Relaxed structures: Ge6Si

Films of Ge6Si were cut with (001) or (100) faces. Hydrogen caps every broken bond. Indices refer to the conventional cell of the ordered crystal (C2/m). On the cubic axes of the simpler crystal in which Si and Ge aren't told apart, (001) is of the type {331} and (100) is of the type {211}. The in-plane lattice was held at the bulk's, and all atoms relaxed.

Ge6Si (C2/m), relaxed in PBE:
{"group": "C2/m", "cell": {"a": 17.586, "b": 4.041, "c": 9.888, "beta": 111.93}, "sites": [["Ge", "4i", 0.0011, 0.5, 0.1266], ["Ge", "4i", 0.0714, 0, 0.8385], ["Ge", "4i", 0.0729, 0, 0.5874], ["Ge", "4i", 0.1445, 0.5, 0.3089], ["Ge", "4i", 0.2145, 0, 0.0197], ["Ge", "4i", 0.2174, 0, 0.2735], ["Si", "4i", 0.1418, 0.5, 0.5527]]}

The (001) surface of Ge6Si (C2/m), 9.2 Å film, hydrogen-capped, relaxed in PBE:
20
Lattice="9.027 0.0031 0 -0.9068 3.9385 0 0 0 23.9123" pbc="T T F"
H 0.554 2.203 6.522
H 6.168 3.494 7.172
H 4.153 0.958 7.747
Si -0.003 2.075 7.914
Ge 7.299 3.755 8.209
Ge 3.587 0.828 9.192
Ge 1.783 2.486 9.481
Ge 6.325 3.531 10.472
Ge 5.417 1.248 10.803
Ge 0.91 2.285 11.785
Ge 0.005 0.003 12.127
Ge 4.525 1.043 13.109
Ge 2.71 2.699 13.44
Ge 7.252 3.744 14.432
Ge 6.355 1.464 14.72
Ge 1.736 2.475 15.704
Si 0.918 0.213 15.998
H 5.789 1.333 16.165
H 2.867 2.736 16.74
H 0.361 0.085 17.39

The (100) surface of Ge6Si (C2/m), 16.3 Å film, hydrogen-capped, relaxed in PBE:
36
Lattice="9.8916 -0.0003 0 -0.0008 4.0416 0 0 0 31.1831" pbc="T T F"
H 5.07 2.021 6.581
H 1.552 0.803 7.262
H 1.551 3.234 7.257
H 8.321 0.001 7.86
Ge 2.087 2.02 8.035
Ge 4.546 2.021 8.048
Ge 5.386 0 9.188
Si 7.799 0.001 9.272
Ge 1.21 2.022 10.342
Ge 8.613 2.022 10.357
Ge 2.035 0.002 11.523
Ge 4.524 0.001 11.51
Ge 5.345 2.022 12.689
Ge 7.838 2.022 12.721
Si 8.637 0.001 13.84
Ge 1.173 0.002 13.86
Ge 2.002 2.023 15.049
Ge 4.493 2.022 15.016
Ge 7.842 0.002 16.134
Ge 5.352 0.002 16.167
Si 1.207 2.023 17.343
Ge 8.671 2.023 17.323
Ge 2.007 0.002 18.462
Ge 4.499 0.002 18.494
Ge 5.32 2.023 19.673
Ge 7.809 2.023 19.66
Ge 1.231 0.003 20.826
Ge 8.634 0.002 20.841
Si 2.045 2.024 21.911
Ge 4.459 2.024 21.996
Ge 5.298 0.003 23.135
Ge 7.757 0.004 23.148
H 1.524 2.023 23.323
H 8.292 1.221 23.921
H 8.292 2.832 23.926
H 4.775 0.003 24.602
